Relaxed structures: Li3Sb

In Li3Sb, one Li atom in 18 (9-fold site) was replaced by Cd or Pb. All runs used one cell of 24 atoms, in which the atoms and the lattice relaxed.

Li3Sb (P63/mmc), relaxed in PBEsol+D3(BJ) (GPAW):
{"group": "P6_3/mmc", "cell": {"a": 4.551, "c": 8.06}, "sites": [["Li", "2b", 0, 0, 0.25], ["Li", "4f", "1/3", "2/3", 0.5881], ["Sb", "2c", "1/3", "2/3", 0.25]]}

Li3Sb (P63/mmc), relaxed in r2SCAN+rVV10 (VASP):
{"group": "P6_3/mmc", "cell": {"a": 4.676, "c": 8.317}, "sites": [["Li", "2b", 0, 0, 0.25], ["Li", "4f", "1/3", "2/3", 0.0875], ["Sb", "2d", "1/3", "2/3", 0.75]]}

Li3Sb (P63/mmc), relaxed in WC (SIESTA):
{"group": "P6_3/mmc", "cell": {"a": 4.676, "c": 8.327}, "sites": [["Li", "2b", 0, 0, 0.25], ["Li", "4f", "1/3", "2/3", 0.587], ["Sb", "2c", "1/3", "2/3", 0.25]]}

Cd substituting for Li (9-fold site) in Li3Sb (P63/mmc), 1 in 18, relaxed in PBEsol (VASP):
{"group": "P3", "cell": {"a": 8.064, "c": 8.26}, "sites": [["Cd", "1b", "1/3", "2/3", 0.3777], ["Li", "1a", 0, 0, 0.1966], ["Li", "1a", 0, 0, 0.722], ["Li", "1b", "1/3", "2/3", 0.757], ["Li", "1c", "2/3", "1/3", 0.2113], ["Li", "1c", "2/3", "1/3", 0.7304], ["Li", "3d", 0.0203, 0.6641, 0.5864], ["Li", "3d", 0.0467, 0.3817, 0.085], ["Li", "3d", 0.3282, 0.0189, 0.416], ["Li", "3d", 0.3313, 0.3177, 0.9103], ["Sb", "3d", 0.0004, 0.3331, 0.753], ["Sb", "3d", 0.3324, 0.3315, 0.2481]]}

Cd substituting for Li (9-fold site) in Li3Sb (P63/mmc), 1 in 18, relaxed in PBEsol+D3(BJ) (GPAW):
{"group": "P3", "cell": {"a": 7.886, "c": 8.034}, "sites": [["Cd", "1c", "2/3", "1/3", 0.6157], ["Li", "1a", 0, 0, 0.2819], ["Li", "1a", 0, 0, 0.8136], ["Li", "1b", "1/3", "2/3", 0.2889], ["Li", "1b", "1/3", "2/3", 0.8267], ["Li", "1c", "2/3", "1/3", 0.2341], ["Li", "3d", 0.0144, 0.3338, 0.0873], ["Li", "3d", 0.0239, 0.688, 0.5829], ["Li", "3d", 0.3534, 0.0215, 0.4098], ["Li", "3d", 0.384, 0.3323, 0.9108], ["Sb", "3d", 0.0012, 0.6672, 0.2432], ["Sb", "3d", 0.0039, 0.3344, 0.7485]]}

Pb substituting for Li (9-fold site) in Li3Sb (P63/mmc), 1 in 18, relaxed in PBEsol (VASP):
{"group": "P3", "cell": {"a": 8.137, "c": 8.227}, "sites": [["Li", "1a", 0, 0, 0.7631], ["Li", "1b", "1/3", "2/3", 0.2939], ["Li", "1b", "1/3", "2/3", 0.8074], ["Li", "1c", "2/3", "1/3", 0.1326], ["Li", "1c", "2/3", "1/3", 0.7196], ["Li", "3d", 0.0159, 0.3075, 0.0886], ["Li", "3d", 0.0396, 0.6823, 0.581], ["Li", "3d", 0.3534, 0.3304, 0.904], ["Li", "3d", 0.4211, 0.0907, 0.4188], ["Pb", "1a", 0, 0, 0.3963], ["Sb", "3d", 0.3363, 0.0014, 0.7475], ["Sb", "3d", 0.348, 0.3426, 0.2367]]}

Pb substituting for Li (9-fold site) in Li3Sb (P63/mmc), 1 in 18, relaxed in PBEsol+D3(BJ) (GPAW):
{"group": "P3", "cell": {"a": 7.935, "c": 7.996}, "sites": [["Li", "1a", 0, 0, 0.7819], ["Li", "1b", "1/3", "2/3", 0.3105], ["Li", "1b", "1/3", "2/3", 0.8444], ["Li", "1c", "2/3", "1/3", 0.116], ["Li", "1c", "2/3", "1/3", 0.7133], ["Li", "3d", 0.0156, 0.3133, 0.0878], ["Li", "3d", 0.0451, 0.6776, 0.578], ["Li", "3d", 0.3508, 0.3271, 0.8979], ["Li", "3d", 0.43, 0.1011, 0.4165], ["Pb", "1a", 0, 0, 0.4071], ["Sb", "3d", 0.0016, 0.3368, 0.7448], ["Sb", "3d", 0.346, 0.3433, 0.2315]]}

Pb substituting for Li (9-fold site) in Li3Sb (P63/mmc), 1 in 18, relaxed in r2SCAN+rVV10 (VASP):
{"group": "P3", "cell": {"a": 8.244, "c": 8.316}, "sites": [["Li", "1a", 0, 0, 0.7345], ["Li", "1b", "1/3", "2/3", 0.2754], ["Li", "1b", "1/3", "2/3", 0.7847], ["Li", "1c", "2/3", "1/3", 0.1487], ["Li", "1c", "2/3", "1/3", 0.7269], ["Li", "3d", 0.0135, 0.2992, 0.0921], ["Li", "3d", 0.034, 0.6898, 0.583], ["Li", "3d", 0.3481, 0.3337, 0.9071], ["Li", "3d", 0.4002, 0.069, 0.4246], ["Pb", "1a", 0, 0, 0.3636], ["Sb", "3d", 0.3374, 0.0022, 0.7546], ["Sb", "3d", 0.3575, 0.3506, 0.2416]]}

Pb substituting for Li (9-fold site) in Li3Sb (P63/mmc), 1 in 18, relaxed in WC (SIESTA):
{"group": "P3", "cell": {"a": 8.19, "c": 8.278}, "sites": [["Li", "1a", 0, 0, 0.1867], ["Li", "1a", 0, 0, 0.7003], ["Li", "1b", "1/3", "2/3", 0.2843], ["Li", "1b", "1/3", "2/3", 0.8736], ["Li", "1c", "2/3", "1/3", 0.2351], ["Li", "3d", 0.0208, 0.3577, 0.0957], ["Li", "3d", 0.0932, 0.6628, 0.5813], ["Li", "3d", 0.3082, 0.0164, 0.4193], ["Li", "3d", 0.3567, 0.3162, 0.9111], ["Pb", "1c", "2/3", "1/3", 0.6056], ["Sb", "3d", 0.0035, 0.6684, 0.2524], ["Sb", "3d", 0.0157, 0.339, 0.764]]}
